Trigonal Gd2Fe15Al2 from first principles

The starting structure is that of Nd2Fe15Al2 (R-3m), with Nd replaced by Gd.

Method
VASP relaxed the atoms and the lattice in PBE+U, with PBE PAW potentials (Al, Fe_pv, Gd), a 520 eV cutoff, Gaussian smearing of 0.1 eV, U = 6 eV on Gd f and 4×4×4 k-points along the computed cell's own vectors. The spins are collinear and spin–orbit coupling is left out, so no moment has an orbital part. An atom's moment is the part within a sphere round it, so the atoms' moments needn't add up to the cell's. In a test, such moments on V to Ni lay typically 0.2 to 0.4 μB from measured ordered moments. In a test, a search of spin orders like the one below ended with antiparallel spins for three in four known antiferromagnets, and with parallel ones for seven in eight ferromagnets.

Computing times, on virtual CPUs of a shared Intel Xeon server
Method | k-points | Work | Runs | Total CPU time
PBE+U (VASP) | 4×4×4 | 1 cell of 19 atoms, relaxed | 4 | 3.9 h
A total includes any relaxation, mostly from another method's geometry, and further runs for band edges, spin states, other properties or references, whose cells and meshes can differ.

The PBE+U formation energy is against the pure elements, each relaxed by the same method, and has no fitted corrections. In a test on known compounds, such values lay typically 0.05 eV per atom from measured enthalpies, and over 0.18 in one case of ten. It doesn't show whether the crystal is stable against other compounds.

Results
Net spin moment of the 19-atom cell: PBE+U gives 14.04 μB
Formation energy: PBE+U gives −0.079 eV/atom
Volume: PBE+U gives 13.47 Å³ per atom

In PBE+U the state given has antiparallel spins that don't cancel, and no gap or one of under 0.1 eV. Its spins started with sizes of 3 μB on Fe and 7 μB on Gd. The crystal was first relaxed from a start with the spin of Gd opposed to those of the 3d metals, and one other pattern of signs was then tried at that geometry. The first state is the one given. The other had parallel spins, with a net moment of 41.85 μB for this cell, and lay 32 meV per atom of Fe or Gd above it. An order that wasn't tried may lie lower. The relaxation kept the symmetry of the atoms and their starting spins. Any distortions of under 0.02 Å were then averaged out.

Structure
The crystal is trigonal (R-3m). Its 19-atom cell in POSCAR format:
Gd2Fe15Al2
1.0
4.1977 2.4235 4.1917
-4.1977 2.4235 4.1917
0 -4.8471 4.1917
Al Fe Gd
2 15 2
Direct
0.8983 0.8983 0.8983
0.1017 0.1017 0.1017
0 0.5 0
0 0 0.5
0.5 0 0
0.2966 0 0.7034
0.7034 0.2966 0
0 0.7034 0.2966
0.2966 0.7034 0
0 0.2966 0.7034
0.7034 0 0.2966
0.3406 0.8412 0.3406
0.3406 0.3406 0.8412
0.8412 0.3406 0.3406
0.6594 0.1588 0.6594
0.6594 0.6594 0.1588
0.1588 0.6594 0.6594
0.6529 0.6529 0.6529
0.3471 0.3471 0.3471

Spin moments in μB, in the same order of atoms:
PBE+U: −0.07 −0.07 1.71 1.71 1.71 2.21 2.21 2.21 2.21 2.21 2.21 1.96 1.96 1.96 1.96 1.96 1.96 −7.07 −7.07